Nb2Sn3Te10 (P-3m1)

This crystal was modelled from Ta2Sn3Se10 (P-3m1; itself made from SnSe2 by substitution) by replacing Se by Te, then replacing Ta by Nb.

Method
We optimised the atoms and lattice with plane-wave r2SCAN+rVV10 in VASP, keeping the symmetry. We then ran the hybrid HSE06 (VASP) and LAK (VASP) on the result. For comparison we relaxed it with rev-vdW-DF2 (Quantum ESPRESSO).

Computing times, on virtual CPUs of a shared Intel Xeon server
Method | k-points | One run
r2SCAN+rVV10 (VASP) | 9×9×1 | not given
rev-vdW-DF2 (Quantum ESPRESSO) | 9×9×1 | 4.6 min on 8 CPUs
LAK (VASP) | 9×9×1 | not given
HSE06 (VASP) | 8×8×1 | not given
One run is the wall time to compute the 15-atom cell from scratch, at fixed geometry with those k-points, plus any analysis of its bands, orbitals and charges, which differs between methods. HSE06 (VASP) takes its exact exchange from every second k-point along each axis.

HSE06 tends to make a metal's bands too wide and its moments too large, so a GGA is often nearer to measurement. The density of states is a broadened average over interpolated bands, and can be 20% or more from the value at the Fermi level itself.

Structure
The crystal is trigonal (P-3m1). Its primitive cell in extended XYZ format, in Å:
15
Lattice="-1.9802 3.4298 0 -1.9802 -3.4298 0 0 0 33.6926" pbc="T T T"
Te -1.98 1.143 1.633
Te -1.98 -1.143 32.059
Te -1.98 1.143 8.457
Te -1.98 -1.143 5.264
Te -1.98 1.143 15.039
Te -1.98 -1.143 11.873
Te -1.98 1.143 21.82
Te -1.98 -1.143 18.654
Te -1.98 1.143 28.428
Te -1.98 -1.143 25.236
Sn 0 0 30.243
Sn 0 0 3.45
Sn 0 0 16.846
Nb 0 0 10.166
Nb 0 0 23.527

Properties
Property | r2SCAN+rVV10 | HSE06 | rev-vdW-DF2 | LAK
Formation energy (eV/atom) | −0.237 | n/a | −0.177 | n/a
Volume per atom (Å³) | 30.51 | n/a | 30.01 | n/a
Density of states within 0.4 eV of E_F (states/eV per atom) | 0.52 | 0.38 | 0.65 | 0.46

It has no band gap in r2SCAN+rVV10, and the states at the Fermi level are mainly Nb d and Te p. It has none in HSE06 either.